Computed properties of H2AsPZrO6 (P3m1)

This crystal was derived from H2P2ZrO6 (P-3m1) by replacing 50% of the P by As in an ordered pattern.

Structure relaxed by HSE06+D3 in the program VASP. Relaxed separately: r2SCAN+D3(BJ) (our DFT code) and the machine-learned potential MACE-MPA-0+D3(BJ).

Computing times, on virtual CPUs of a shared AMD EPYC server
Method | k-points | One run
HSE06+D3 (VASP) | 3×3×3 | not given
r2SCAN+D3(BJ) (our DFT code) | 5×5×5 | 31 s on 1 CPU
mBJ (VASP) | 5×5×5 | not given
HLE17 (VASP) | 5×5×5 | not given
DSH (our DFT code) | 3×3×3 | 50 s on 1 CPU
HSE06+BSE (VASP) | 6×6×5 | not given
MACE-MPA-0+D3(BJ) | n/a | under 1 s on 1 CPU
One run is the wall time to compute the 11-atom cell from scratch, at fixed geometry with those k-points, plus any analysis of its bands, orbitals and charges, which differs between methods. One run of DSH (our DFT code) leaves out the run for its permittivity. Semilocal runs correct the energies, forces and stresses of HSE06+D3 (VASP) for a coarse k-mesh, and a single run's time leaves them out. The time of a method with +BSE in its name includes its semilocal bands and screening, but not the run whose gap it borrows.

A machine-learned potential finds that this structure, once disturbed, distorts and gains at least 14 meV per atom. The formation energy's elemental references include orthorhombic P. HSE06+D3 (VASP): In tests on layered crystals, this functional mostly had a layer's own lattice within 1%, but put the layers 2 to 3% too far apart. The HSE06+D3 k-mesh is coarse, which can put its gap about 0.05 eV off.

The crystal is trigonal (P3m1). Its primitive cell in POSCAR format:
H2AsPZrO6
1.0
5.5588 0 0
-2.7794 4.8141 0
0 0 5.4998
H O As P Zr
2 6 1 1 1
Direct
0.3333 0.6667 0.4202
0.6667 0.3333 0.5511
0.1696 0.8304 0.7897
0.8181 0.1819 0.2204
0.1696 0.3392 0.7897
0.8181 0.6361 0.2204
0.6608 0.8304 0.7897
0.3639 0.1819 0.2204
0.3333 0.6667 0.6912
0.6667 0.3333 0.2975
0 0 0.0096

Band gap (eV): HSE06+D3 gives 6.17, r2SCAN+D3(BJ) gives 4.90
Formation energy (eV/atom): r2SCAN+D3(BJ) gives −1.998, MACE-MPA-0+D3(BJ) gives −1.963
Volume per atom (Å³): HSE06+D3 gives 13.38, r2SCAN+D3(BJ) gives 12.88, MACE-MPA-0+D3(BJ) gives 12.95
Harmonic-mean electron mass (m_e): r2SCAN+D3(BJ) gives 0.961
Harmonic-mean hole mass (m_e): r2SCAN+D3(BJ) gives 1.90

In HSE06+D3 the valence edge is mainly O p. The hybrid DSH in our DFT code disagrees on the band gap, giving 8.38 eV. Excitons were added by the Bethe-Salpeter equation (HSE06+BSE, in VASP), on PBEsol bands moved rigidly to the gap of HSE06+D3. In tests, such excitons' binding energies lay up to 35% above those of published calculations. The ions are held still. In a polar crystal their screening weakens the real binding, at times severalfold if it is well under 1 eV. The equation's k-mesh and limited bands can put its refractive index 5% off, or 10% near the absorption edge. HSE06's gap is often 1 to 3 eV too narrow in a wide-gap crystal, and about 1 eV in a thin film, which puts the excitons too low by as much, and an index up to 15% too high. In HSE06+BSE, the lowest direct exciton's binding energy is 1.10 eV, the lowest bright exciton's energy is 5.37 eV and the mean refractive index at 589 nm is 1.85. The binding energy counts from the smallest direct gap, and that exciton is dark or weak.

At 0 K, HSE06+D3 finds it unstable, with imaginary vibration at the zone centre (down to 66i cm⁻¹).